Relaxed structures: Pt3Te4

In Pt3Te4, one Te atom in 16 (site 2 of 2) was replaced by P, Cl or Br. All runs used one cell of 28 atoms, in which the atoms and the lattice relaxed.

P substituting for Te (site 2 of 2) in Pt3Te4 (R-3m), 1 in 16, relaxed in PBE+D3(BJ) (VASP):
{"group": "R3m", "cell": {"a": 7.957, "c": 34.739}, "sites": [["P", "3a", 0, 0, 0.8014], ["Pt", "3a", 0, 0, 0.3553], ["Pt", "3a", 0, 0, 0.4995], ["Pt", "3a", 0, 0, 0.6453], ["Pt", "9b", 0.0013, 0.5007, 0.3542], ["Pt", "9b", 0.0119, 0.5059, 0.4983], ["Pt", "9b", 0.167, 0.334, 0.9794], ["Te", "3a", 0, 0, 0.0558], ["Te", "3a", 0, 0, 0.2043], ["Te", "3a", 0, 0, 0.9438], ["Te", "9b", 0.0017, 0.5009, 0.9435], ["Te", "9b", 0.1668, 0.3335, 0.1262], ["Te", "9b", 0.1674, 0.3347, 0.539], ["Te", "9b", 0.1684, 0.3367, 0.3907]]}

Cl substituting for Te (site 2 of 2) in Pt3Te4 (R-3m), 1 in 16, relaxed in PBE+D3(BJ) (VASP):
{"group": "R3m", "cell": {"a": 7.971, "c": 34.946}, "sites": [["Cl", "3a", 0, 0, 0.7953], ["Pt", "3a", 0, 0, 0.354], ["Pt", "3a", 0, 0, 0.5002], ["Pt", "3a", 0, 0, 0.6454], ["Pt", "9b", 0.0002, 0.5001, 0.6458], ["Pt", "9b", 0.0011, 0.5006, 0.3543], ["Pt", "9b", 0.1688, 0.3376, 0.8337], ["Te", "3a", 0, 0, 0.056], ["Te", "3a", 0, 0, 0.2054], ["Te", "3a", 0, 0, 0.9439], ["Te", "9b", 0.0001, 0.5, 0.7936], ["Te", "9b", 0.0005, 0.5002, 0.056], ["Te", "9b", 0.0013, 0.5007, 0.9436], ["Te", "9b", 0.1671, 0.3343, 0.5396]]}

Br substituting for Te (site 2 of 2) in Pt3Te4 (R-3m), 1 in 16, relaxed in PBE+D3(BJ) (VASP):
{"group": "R3m", "cell": {"a": 7.985, "c": 34.966}, "sites": [["Br", "3a", 0, 0, 0.7935], ["Pt", "3a", 0, 0, 0.3537], ["Pt", "3a", 0, 0, 0.5003], ["Pt", "3a", 0, 0, 0.6456], ["Pt", "9b", 0.0003, 0.5001, 0.6457], ["Pt", "9b", 0.0006, 0.5003, 0.3542], ["Pt", "9b", 0.1691, 0.3383, 0.834], ["Te", "3a", 0, 0, 0.056], ["Te", "3a", 0, 0, 0.2059], ["Te", "3a", 0, 0, 0.944], ["Te", "9b", 0.0001, 0.5, 0.7939], ["Te", "9b", 0.0007, 0.5003, 0.9437], ["Te", "9b", 0.0011, 0.5005, 0.0557], ["Te", "9b", 0.1667, 0.3335, 0.5399]]}
